Relaxed structures: ZrIrCu

Films of ZrIrCu with (100) faces were cut to different thicknesses. Each has the bulk's composition, and bare surfaces. Indices refer to the conventional cell of the ordered crystal (Cmcm). The in-plane lattice was held at the bulk's, and all atoms relaxed.

ZrIrCu (Cmcm), relaxed in PBEsol:
{"group": "Cmcm", "cell": {"a": 4.177, "b": 9.105, "c": 5.056}, "sites": [["Cu", "4a", 0, 0, 0], ["Ir", "4c", 0, 0.402, 0.25], ["Zr", "4c", 0, 0.288, 0.75]]}

The (100) surface of ZrIrCu (Cmcm), 4.2 Å film, relaxed in r2SCAN:
12
Lattice="9.1895 0 0 0 5.0931 0 0 0 15.0877" pbc="T T F"
Cu 4.595 0 6.558
Ir 1.075 1.273 6.566
Zr 7.392 1.273 6.633
Cu 4.595 2.547 6.558
Zr 1.798 3.82 6.633
Ir 8.114 3.82 6.566
Cu 0 0 8.529
Zr 2.797 1.273 8.455
Ir 5.67 1.273 8.522
Cu 0 2.547 8.529
Ir 3.52 3.82 8.522
Zr 6.392 3.82 8.455

The (100) surface of ZrIrCu (Cmcm), 4.2 Å film, relaxed in PBEsol:
12
Lattice="9.1059 0 0 0 5.0555 0 0 0 15.0877" pbc="T T F"
Ir 1.052 1.264 6.544
Ir 8.054 3.792 6.544
Cu 4.553 0 6.573
Zr 7.312 1.264 6.64
Cu 4.553 2.528 6.573
Zr 1.794 3.792 6.64
Zr 2.759 1.264 8.447
Zr 6.347 3.792 8.447
Cu 0 0 8.515
Ir 5.605 1.264 8.543
Cu 0 2.528 8.515
Ir 3.501 3.792 8.543

The (100) surface of ZrIrCu (Cmcm), 6.3 Å film, relaxed in r2SCAN:
18
Lattice="9.1895 0 0 0 5.0931 0 0 0 17.1755" pbc="T T F"
Ir 0.932 1.273 6.534
Zr 7.368 1.273 6.54
Zr 1.821 3.82 6.54
Ir 8.258 3.82 6.534
Cu 4.595 0 6.607
Cu 4.595 2.547 6.607
Cu 0 0 8.588
Zr 2.613 1.273 8.588
Ir 5.673 1.273 8.588
Cu 0 2.547 8.588
Ir 3.517 3.82 8.588
Zr 6.576 3.82 8.588
Cu 4.595 0 10.568
Ir 0.932 1.273 10.641
Zr 7.368 1.273 10.635
Cu 4.595 2.547 10.568
Zr 1.821 3.82 10.635
Ir 8.258 3.82 10.641

The (100) surface of ZrIrCu (Cmcm), 6.3 Å film, relaxed in PBEsol:
18
Lattice="9.1059 0 0 0 5.0555 0 0 0 17.1755" pbc="T T F"
Ir 0.918 1.264 6.537
Ir 8.188 3.792 6.537
Cu 4.553 0 6.588
Zr 7.286 1.264 6.565
Cu 4.553 2.528 6.588
Zr 1.82 3.792 6.565
Cu 0 0 8.588
Zr 2.597 1.264 8.588
Ir 5.581 1.264 8.588
Cu 0 2.528 8.588
Ir 3.525 3.792 8.588
Zr 6.509 3.792 8.588
Cu 4.553 0 10.587
Ir 0.918 1.264 10.639
Zr 7.286 1.264 10.61
Cu 4.553 2.528 10.587
Zr 1.82 3.792 10.61
Ir 8.188 3.792 10.639

The (100) surface of ZrIrCu (Cmcm), 8.4 Å film, relaxed in r2SCAN:
24
Lattice="9.1895 0 0 0 5.0931 0 0 0 19.2632" pbc="T T F"
Cu 4.595 0 6.502
Cu 4.595 2.547 6.502
Ir 0.901 1.273 6.603
Zr 7.361 1.273 6.567
Zr 1.828 3.82 6.567
Ir 8.289 3.82 6.603
Ir 5.575 1.273 8.512
Ir 3.615 3.82 8.512
Zr 2.645 1.273 8.577
Zr 6.544 3.82 8.577
Cu 0 0 8.657
Cu 0 2.547 8.657
Cu 4.595 0 10.606
Cu 4.595 2.547 10.606
Zr 7.24 1.273 10.686
Zr 1.949 3.82 10.686
Ir 0.98 1.273 10.752
Ir 8.209 3.82 10.752
Zr 2.766 1.273 12.696
Ir 5.496 1.273 12.66
Ir 3.694 3.82 12.66
Zr 6.423 3.82 12.696
Cu 0 0 12.761
Cu 0 2.547 12.761

The (100) surface of ZrIrCu (Cmcm), 8.4 Å film, relaxed in PBEsol:
24
Lattice="9.1059 0 0 0 5.0555 0 0 0 19.2632" pbc="T T F"
Cu 4.553 0 6.512
Cu 4.553 2.528 6.512
Ir 0.903 1.264 6.596
Zr 7.284 1.264 6.598
Zr 1.822 3.792 6.598
Ir 8.203 3.792 6.596
Ir 5.499 1.264 8.533
Ir 3.607 3.792 8.533
Cu 0 0 8.64
Zr 2.623 1.264 8.583
Cu 0 2.528 8.64
Zr 6.483 3.792 8.583
Cu 4.553 0 10.623
Cu 4.553 2.528 10.623
Ir 0.946 1.264 10.731
Zr 7.176 1.264 10.68
Zr 1.93 3.792 10.68
Ir 8.16 3.792 10.731
Zr 2.731 1.264 12.665
Ir 5.456 1.264 12.667
Ir 3.65 3.792 12.667
Zr 6.375 3.792 12.665
Cu 0 0 12.751
Cu 0 2.528 12.751
